Relaxed structures: InGaZnO4

Shear strain was applied to InGaZnO4 between [0001] and [11-20]. The strain is the decrease of the right angle between them, in hundredths of a radian. Indices refer to the conventional cell of the ordered crystal (R3m). Only the atoms relaxed in the strained cells.

InGaZnO4 (R3m), relaxed in BLYP (SIESTA):
{"group": "R3m", "cell": {"a": 3.419, "c": 26.374}, "sites": [["Ga", "3a", 0, 0, 0.4312], ["In", "3a", 0, 0, 0.2156], ["O", "3a", 0, 0, 0.0964], ["O", "3a", 0, 0, 0.3545], ["O", "3a", 0, 0, 0.5072], ["O", "3a", 0, 0, 0.9233], ["Zn", "3a", 0, 0, 0.0004]]}

InGaZnO4 (R3m), +1.5% shear strain between [0001] and [11-20], relaxed in r2SCAN (VASP):
7
Lattice="-0.0125 -1.6596 -2.8745 -0.0249 -3.3192 0 -8.5901 1.5951 0.9582" pbc="T T T"
O -6.116 -3.362 -1.916
In -3.07 -3.356 -1.917
O -8.06 -1.706 -0.958
Ga -6.087 -1.702 -0.958
O -4.132 -1.695 -0.958
Zn -0.034 -3.297 0
O -1.983 -0.038 0

InGaZnO4 (R3m), +1.5% shear strain between [0001] and [11-20], relaxed in PBEsol (Quantum ESPRESSO):
7
Lattice="-0.0124 -1.6563 -2.8688 -0.0248 -3.3126 0 -8.5698 1.592 0.9563" pbc="T T T"
O -6.1 -3.356 -1.913
In -3.062 -3.348 -1.913
O -8.046 -1.703 -0.956
Ga -6.072 -1.7 -0.956
O -4.115 -1.691 -0.956
Zn -0.038 -3.291 0
O -1.981 -0.037 0

InGaZnO4 (R3m), +3% shear strain between [0001] and [11-20], relaxed in r2SCAN (VASP):
7
Lattice="-0.0249 -1.6596 -2.8745 -0.0498 -3.3192 0 -8.5777 1.5306 0.9582" pbc="T T T"
O -6.141 -3.405 -1.916
In -3.095 -3.39 -1.917
O -8.073 -1.755 -0.957
Ga -6.1 -1.746 -0.958
O -4.145 -1.729 -0.959
Zn -0.059 -3.28 0.001
O -1.982 -0.073 -0.002

InGaZnO4 (R3m), +3% shear strain between [0001] and [11-20], relaxed in PBEsol (Quantum ESPRESSO):
7
Lattice="-0.0248 -1.6563 -2.8688 -0.0497 -3.3126 0 -8.5574 1.5276 0.9563" pbc="T T T"
O -6.125 -3.399 -1.913
In -3.087 -3.384 -1.913
O -8.058 -1.75 -0.955
Ga -6.085 -1.743 -0.956
O -4.127 -1.726 -0.956
Zn -0.063 -3.27 0.001
O -1.98 -0.074 -0.001

InGaZnO4 (R3m), +4.5% shear strain between [0001] and [11-20], relaxed in r2SCAN (VASP):
7
Lattice="-0.0374 -1.6596 -2.8745 -0.0747 -3.3192 0 -8.5652 1.4661 0.9582" pbc="T T T"
O -6.166 -3.448 -1.916
In -3.12 -3.429 -1.917
O -8.085 -1.798 -0.957
Ga -6.113 -1.79 -0.957
O -4.157 -1.767 -0.958
Zn -0.085 -3.252 0
O -1.98 -0.113 -0.003

InGaZnO4 (R3m), +4.5% shear strain between [0001] and [11-20], relaxed in PBEsol (Quantum ESPRESSO):
7
Lattice="-0.0373 -1.6563 -2.8688 -0.0745 -3.3126 0 -8.5449 1.4632 0.9563" pbc="T T T"
O -6.149 -3.441 -1.913
In -3.112 -3.42 -1.913
O -8.071 -1.797 -0.954
Ga -6.097 -1.786 -0.956
O -4.14 -1.761 -0.956
Zn -0.089 -3.249 0.001
O -1.979 -0.11 -0.002

InGaZnO4 (R3m), +4.5% shear strain between [0001] and [11-20], relaxed in BLYP (SIESTA):
7
Lattice="-0.0382 -1.7095 -2.961 -0.0764 -3.4191 0 -8.7535 1.5102 0.987" pbc="T T T"
Zn -8.86 -3.56 -1.973
O -6.324 -3.556 -1.974
In -3.18 -3.525 -1.975
O -8.272 -1.858 -0.985
Ga -6.25 -1.848 -0.987
O -4.244 -1.817 -0.987
O -2.021 -0.102 -0.002
